Crystal record: Li4Co3Si (R32)

The starting structure is that of Li4Pt3Si (R32), with Pt replaced by Co.

Method
VASP relaxed the atoms and the lattice in PBE, with PBE PAW potentials (Li_sv, Si, Co), a 520 eV cutoff, Gaussian smearing of 0.1 eV and 5×5×5 k-points along the computed cell's own vectors. The spins are collinear and spin–orbit coupling is left out, so no moment has an orbital part. An atom's moment is the part within a sphere round it, so the atoms' moments needn't add up to the cell's. In a test, such moments on V to Ni lay typically 0.2 to 0.4 μB from measured ordered moments. In a test, a search of spin orders like the one below ended with antiparallel spins for three in four known antiferromagnets, and with parallel ones for seven in eight ferromagnets.

Computing times, on virtual CPUs of a shared server
Method | k-points | Work | Runs | Total CPU time
PBE (VASP) | 5×5×5 | 1 cell of 16 atoms, relaxed | 5 | 51 min
A total includes any relaxation, mostly from another method's geometry, and further runs for band edges, spin states, other properties or references, whose cells and meshes can differ.

The PBE formation energy is against the pure elements, each relaxed by the same method, and has no fitted corrections. In a test on known compounds, such values lay typically 0.05 eV per atom from measured enthalpies, and over 0.18 in one case of ten. It doesn't show whether the crystal is stable against other compounds.

Results
Net spin moment of the 16-atom cell: PBE gives 5.54 μB
Formation energy: PBE gives −0.008 eV/atom
Volume: PBE gives 12.69 Å³ per atom

In PBE the state given has parallel spins, and no gap or one of under 0.1 eV. Its spins started with sizes of 2.5 μB on Co. The crystal was first relaxed from a start with parallel spins, and two other patterns of signs were then tried at that geometry. The first state is the one given. The nearest other had antiparallel spins that cancel, and lay 104 meV per atom of Co above it. An order that wasn't tried may lie lower. The relaxation kept the symmetry of the atoms and their starting spins. Any distortions of under 0.02 Å were then averaged out.

Structure
The crystal is trigonal (R32). Its 16-atom cell in extended XYZ format, in Å:
16
Lattice="3.4818 2.0102 4.8348 -3.4818 2.0102 4.8348 0 -4.0205 4.8348" pbc="T T T"
Li 0 0 4.182
Li 0 0 10.323
Li -1.022 1.5 8.422
Li -0.788 -1.635 8.422
Li 1.81 0.135 8.422
Li 1.81 -0.135 6.083
Li -1.022 -1.5 6.083
Li -0.788 1.635 6.083
Si 0 0 12.79
Si 0 0 1.715
Co 1.355 2.348 7.252
Co -2.711 0 7.252
Co 1.355 -2.348 7.252
Co 0.793 -2.647 4.835
Co 1.896 2.01 4.835
Co -2.689 0.637 4.835

Spin moments in μB, in the same order of atoms:
PBE: −0.01 −0.01 −0.01 −0.01 −0.01 −0.01 −0.01 −0.01 −0.03 −0.03 0.89 0.89 0.89 1.18 1.18 1.18